Computed properties of Zr6AlGa2N3 (C2/m)

This crystal was built from Zr2GaN (R-3m) by replacing 33.3% of the Ga by Al in an ordered pattern.

Structure relaxed by r2SCAN in our DFT code. Relaxed separately: the hybrid HSE06 (our DFT code), PBEsol (our DFT code) and the machine-learned potential SevenNet-0.

Computing times, on virtual CPUs of a shared AMD EPYC server
Method | k-points | One run
r2SCAN (our DFT code) | 6×6×4 | 76 s on 1 CPU
PBEsol (our DFT code) | 6×6×4 | 50 s on 1 CPU
r2SCAN+D3(BJ)-ATM+SOC (our DFT code) | 6×6×4 | 5.6 min on 12 CPUs
TM (VASP) | 6×6×4 | not given
HSE06 (our DFT code) | 6×6×4 | 73 s on 4 CPUs
SevenNet-0 | n/a | under 1 s on 1 CPU
One run is the wall time to compute the 12-atom cell from scratch, at fixed geometry with those k-points, plus any analysis of its bands, orbitals and charges, which differs between methods.

HSE06 tends to make a metal's bands too wide and its moments too large, so a GGA is often nearer to measurement. The density of states is a broadened average over interpolated bands, and can be 20% or more from the value at the Fermi level itself.

The crystal is monoclinic (C2/m). Its primitive cell in POSCAR format:
Zr6AlGa2N3
1.0
-4.8776 2.8137 0.0015
0.0021 5.631 -0.0015
-1.6232 -0.9371 -7.0684
N Al Ga Zr
3 1 2 6
Direct
0.5 0.5 0.5
0.8337 0.8337 0.5
0.1663 0.1663 0.5
0 0 0
0.3336 0.3336 0
0.6664 0.6664 0
0.5585 0.107 0.3196
0.893 0.4415 0.3196
0.2271 0.7729 0.3198
0.7729 0.2271 0.6802
0.107 0.5585 0.6804
0.4415 0.893 0.6804

Property | r2SCAN | HSE06 | PBEsol | SevenNet-0
Formation energy (eV/atom) | −1.207 | −1.189 | −1.214 | −1.120
Volume per atom (Å³) | 16.18 | 16.05 | 15.84 | 16.58
Bulk modulus (GPa) | n/a | 152 | 150 | 134
Density of states within 0.4 eV of E_F (states/eV per atom) | 0.36 | 0.30 | 0.37 | n/a
Shear modulus (GPa) | n/a | 89 | 82 | 41
Debye temperature from elasticity (K) | n/a | 485 | 466 | 336

It has no band gap in r2SCAN, and the states at the Fermi level are mainly Zr d. It has none in HSE06 either.

At 0 K, r2SCAN finds no imaginary vibration at the zone centre. Its r2SCAN energy of mixing from Zr2GaN and Zr2AlN in the R-3m structure is +4 meV/atom.